Relaxed structures: Ge5Si3

The amount of Ga in Ge5Si3 was varied, by putting it in place of one Si atom (site 1 of 3) in cells of 32 and 16 atoms. In each cell the atoms and the lattice relaxed.

Ga substituting for Si (site 1 of 3) in Ge5Si3 (P3m1), 8.33% Ga, relaxed in PBEsol (GPAW):
{"group": "P3m1", "cell": {"a": 7.89, "c": 12.981}, "sites": [["Ga", "1a", 0, 0, 0.5922], ["Ge", "1a", 0, 0, 0.4066], ["Ge", "1a", 0, 0, 0.91], ["Ge", "1b", "1/3", "2/3", 0.6533], ["Ge", "1b", "1/3", "2/3", 0.8442], ["Ge", "1c", "2/3", "1/3", 0.3414], ["Ge", "3d", 0, 0.5, 0.9118], ["Ge", "3d", 0.0009, 0.5004, 0.4082], ["Ge", "3d", 0.1662, 0.3325, 0.3394], ["Ge", "3d", 0.3347, 0.1673, 0.6546], ["Ge", "3d", 0.3357, 0.1678, 0.8437], ["Si", "1a", 0, 0, 0.0959], ["Si", "1c", "2/3", "1/3", 0.154], ["Si", "3d", 0, 0.5, 0.0966], ["Si", "3d", 0.1671, 0.3341, 0.1529], ["Si", "3d", 0.5013, 0.0026, 0.5935]]}

Ga substituting for Si (site 1 of 3) in Ge5Si3 (P3m1), 16.7% Ga, relaxed in PBEsol (GPAW):
16
Lattice="0 3.4102 1.9689 0 -3.4102 1.9689 26.2115 0 0" pbc="T T T"
Si 1.195 0 0
Ge 5.27 0 0
Ga 7.72 0 0
Ge 12.028 0 0
Si 14.432 0 0
Ge 18.474 0 0
Si 20.868 0 0
Ge 25.002 0 0
Si 1.933 -1.137 1.969
Ge 4.359 -1.137 1.969
Si 15.175 -1.137 1.969
Ge 17.598 -1.137 1.969
Ge 8.7 1.137 1.969
Ge 11.137 1.137 1.969
Ge 21.666 1.137 1.969
Ge 24.136 1.137 1.969
